KHfCl3 (P63/mmc)

This crystal was built from KTiCl3 (P63/mmc) by replacing Ti by Hf.

Structure relaxed by r2SCAN in the program VASP. Relaxed separately: PBEsol (GPAW), the machine-learned potential PET-OMat-S and TM (VASP).

Computing times, on virtual CPUs of a shared AMD EPYC server
Method | k-points | One run
r2SCAN (VASP) | 5×5×6 | not given
r2SCAN (GPAW) | 5×5×6 | 13 min on 8 CPUs
PBEsol (GPAW) | 5×5×6 | 4.3 min on 2 CPUs
SCAN (VASP) | 5×5×6 | not given
r2SCAN+SOC (VASP) | 5×5×6 | not given
TM (VASP) | 5×5×6 | not given
PET-OMat-S | n/a | under 1 s on 1 CPU
One run is the wall time to compute the 10-atom cell from scratch, at fixed geometry with those k-points, plus any analysis of its bands, orbitals and charges, which differs between methods.

A machine-learned potential finds that this structure, once disturbed, distorts and gains at least 14 meV per atom. TM is Tao and Mo's meta-GGA, which comes from an expansion of the density matrix. The density of states is a broadened average over interpolated bands, and can be 20% or more from the value at the Fermi level itself.

The crystal is hexagonal (P63/mmc). Its primitive cell in extended XYZ format, in Å:
10
Lattice="7.449 0 0 -3.7245 6.451 0 0 0 5.3624" pbc="T T T"
Cl 3.725 4.201 1.341
Cl 0 2.25 4.022
Cl -1.776 5.326 4.022
Cl 5.501 1.125 1.341
Cl 1.948 1.125 1.341
Cl 1.776 5.326 4.022
K 0 4.301 1.341
K 3.725 2.15 4.022
Hf 0 0 0
Hf 0 0 2.681

Formation energy (eV/atom): r2SCAN gives −1.736, PBEsol gives −1.578, PET-OMat-S gives −1.638, TM gives −1.615
Volume per atom (Å³): r2SCAN gives 25.77, PBEsol gives 25.12, PET-OMat-S gives 27.24, TM gives 24.89
Density of states at E_F (states/eV per atom): r2SCAN gives 0.34, PBEsol gives 0.37, TM gives 0.36

It has no band gap in r2SCAN, and the states at the Fermi level are mainly Hf d. With 7×7×7 k-points in place of 5×5×6, r2SCAN gives a density of states at E_F of 0.40 states/eV per atom. The hybrid HSE06 in the program VASP has no result, as it failed a test of convergence.

At 0 K, PET-OMat-S finds it unstable, with imaginary vibration at the zone centre (down to 35i cm⁻¹).